Relaxed structures: CdSnS3

Biaxial strain was applied to a sheet of CdSnS3 in its plane. Positive strain is tensile. Only the atoms relaxed in the strained cells.

A sheet of CdSnS3, unstable to distortion according to a learned potential, relaxed in PBEsol (Quantum ESPRESSO):
5
Lattice="3.7911 0 0 -1.8955 3.2832 0 0 0 19.0573" pbc="T T F"
S 0 2.189 6.44
Sn 1.896 1.094 7.845
S 0 0 9.357
Cd 0 2.189 11.563
S 1.896 1.094 12.614

A sheet of CdSnS3, -0.75% biaxial strain in its plane, relaxed in PBEsol (Quantum ESPRESSO):
5
Lattice="3.7592 0 0 -1.8796 3.2556 0 0 0 19.0573" pbc="T T F"
S 0 2.17 6.421
Sn 1.88 1.085 7.837
S 0 0 9.368
Cd 0 2.17 11.546
S 1.88 1.085 12.646

A sheet of CdSnS3, +0.75% biaxial strain in its plane, relaxed in PBEsol (Quantum ESPRESSO):
5
Lattice="3.8161 0 0 -1.908 3.3048 0 0 0 19.0573" pbc="T T F"
S 0 2.203 6.454
Sn 1.908 1.102 7.849
S 0 0 9.348
Cd 0 2.203 11.579
S 1.908 1.102 12.589

A sheet of CdSnS3, +1.5% biaxial strain in its plane, relaxed in PBEsol (Quantum ESPRESSO):
5
Lattice="3.8445 0 0 -1.9222 3.3294 0 0 0 19.0573" pbc="T T F"
S 0 2.22 6.469
Sn 1.922 1.11 7.854
S 0 0 9.337
Cd 0 2.22 11.598
S 1.922 1.11 12.561
